Relaxed structures: Nb6AlSb

One point defect at a time was put into Nb6AlSb: Al vacancy; Nb-on-Sb antisite. The perfect cell has 32 atoms. Its lattice was held, and the atoms relaxed.

Nb6AlSb (Pm-3), relaxed in PBE (Quantum ESPRESSO):
{"group": "Pm-3", "cell": {"a": 5.252}, "sites": [["Al", "1b", 0.5, 0.5, 0.5], ["Nb", "6g", 0, 0.2559, 0.5], ["Sb", "1a", 0, 0, 0]]}

A neutral Al vacancy in Nb6AlSb (Pm-3), 32-atom cell, relaxed in PBE (Quantum ESPRESSO):
{"group": "Im-3", "cell": {"a": 10.504}, "sites": [["Al", "6b", 0, 0, 0.5], ["Nb", "24g", 0, 0.2506, 0.3757], ["Nb", "24g", 0, 0.2528, 0.123], ["Sb", "8c", 0.25, 0.25, 0.25]]}

A neutral Nb-on-Sb antisite in Nb6AlSb (Pm-3), 32-atom cell, relaxed in PBE (Quantum ESPRESSO):
{"group": "Im-3", "cell": {"a": 10.504}, "sites": [["Al", "8c", 0.25, 0.25, 0.25], ["Nb", "2a", 0, 0, 0], ["Nb", "24g", 0, 0.1254, 0.2488], ["Nb", "24g", 0, 0.373, 0.2495], ["Sb", "6b", 0, 0, 0.5]]}
